Relaxed structures: ZrN

Biaxial strain was applied to ZrN in the (001) plane. Positive strain is tensile. The atoms and the rest of the lattice relaxed, so that the only stress is the imposed one.

ZrN (Fm-3m), +0.8% biaxial strain in the (001) plane, relaxed in PBEsol:
{"group": "I4/mmm", "cell": {"a": 3.245, "c": 4.539}, "sites": [["N", "2a", 0, 0, 0], ["Zr", "2b", 0, 0, 0.5]]}

ZrN (Fm-3m), +1.6% biaxial strain in the (001) plane, relaxed in PBEsol:
{"group": "I4/mmm", "cell": {"a": 3.27, "c": 4.526}, "sites": [["N", "2a", 0, 0, 0], ["Zr", "2b", 0, 0, 0.5]]}

ZrN (Fm-3m), +2.4% biaxial strain in the (001) plane, other dimensions held, relaxed in PBEsol:
{"group": "I4/mmm", "cell": {"a": 3.296, "c": 4.552}, "sites": [["N", "2a", 0, 0, 0], ["Zr", "2b", 0, 0, 0.5]]}
